Eu3Pd20As6 (Fm-3m)

The starting structure is that of Ho3Pd20P6 (Fm-3m), with Ho replaced by Eu, and P replaced by As.

VASP relaxed the atoms and the lattice in PBE+U, with PBE PAW potentials (As, Pd, Eu), a 520 eV cutoff, Gaussian smearing of 0.1 eV, U = 6 eV on Eu f and 4×4×4 k-points along the computed cell's own vectors. The spins are collinear and spin–orbit coupling is left out, so no moment has an orbital part. An atom's moment is the part within a sphere round it, so the atoms' moments needn't add up to the cell's. In a test, a search of spin orders like the one below ended with antiparallel spins for three in four known antiferromagnets, and with parallel ones for seven in eight ferromagnets.

Computing times, on virtual CPUs of a shared Intel Xeon server
Method | k-points | Work | Runs | Total CPU time
PBE+U (VASP) | 4×4×4 | 1 cell of 29 atoms, relaxed | 4 | 24 h
A total includes any relaxation, mostly from another method's geometry, and further runs for band edges, spin states, other properties or references, whose cells and meshes can differ.

The PBE+U formation energy is against the pure elements, each relaxed by the same method, and has no fitted corrections. In a test on known compounds, such values lay typically 0.05 eV per atom from measured enthalpies, and over 0.18 in one case of ten. It doesn't show whether the crystal is stable against other compounds.

The crystal is cubic (Fm-3m). Its 29-atom cell in POSCAR format:
Eu3Pd20As6
1.0
0 6.3344 6.3344
6.3344 0 6.3344
6.3344 6.3344 0
As Pd Eu
6 20 3
Direct
0.7363 0.2637 0.2637
0.2637 0.7363 0.7363
0.2637 0.7363 0.2637
0.7363 0.2637 0.7363
0.2637 0.2637 0.7363
0.7363 0.7363 0.2637
0.3861 0.3861 0.3861
0.6139 0.6139 0.6139
0.3861 0.3861 0.8417
0.3861 0.8417 0.3861
0.6139 0.6139 0.1583
0.6139 0.1583 0.6139
0.8417 0.3861 0.3861
0.1583 0.6139 0.6139
0.3501 0 0
0.6499 0 0
0 0.3501 0.6499
0 0.6499 0.3501
0 0.3501 0
0.6499 0 0.3501
0 0.6499 0
0.3501 0 0.6499
0 0 0.3501
0 0 0.6499
0.6499 0.3501 0
0.3501 0.6499 0
0.25 0.25 0.25
0.75 0.75 0.75
0 0 0

Spin moments in μB, in the same order of atoms:
PBE+U: 0.00 0.00 0.00 0.00 0.00 0.00 −0.01 −0.01 −0.01 −0.01 −0.01 −0.01 −0.01 −0.01 −0.01 −0.01 −0.01 −0.01 −0.01 −0.01 −0.01 −0.01 −0.01 −0.01 −0.01 −0.01 6.73 6.73 6.70

Net spin moment of the 29-atom cell: PBE+U gives 21.08 μB
Formation energy: PBE+U gives −0.522 eV/atom
Volume: PBE+U gives 17.53 Å³ per atom

In PBE+U the state given has parallel spins, and no gap or one of under 0.1 eV. Its spins started with sizes of 7 μB on Eu. The crystal was first relaxed from a start with parallel spins, and two other patterns of signs were then tried at that geometry. The first state is the one given. The nearest other had antiparallel spins that don't cancel, with a net moment of 7.03 μB for this cell, and lay within 1 meV per atom of Eu of it, above or below. So small a difference leaves the true order open. The relaxation kept the symmetry of the atoms and their starting spins. Any distortions of under 0.02 Å were then averaged out.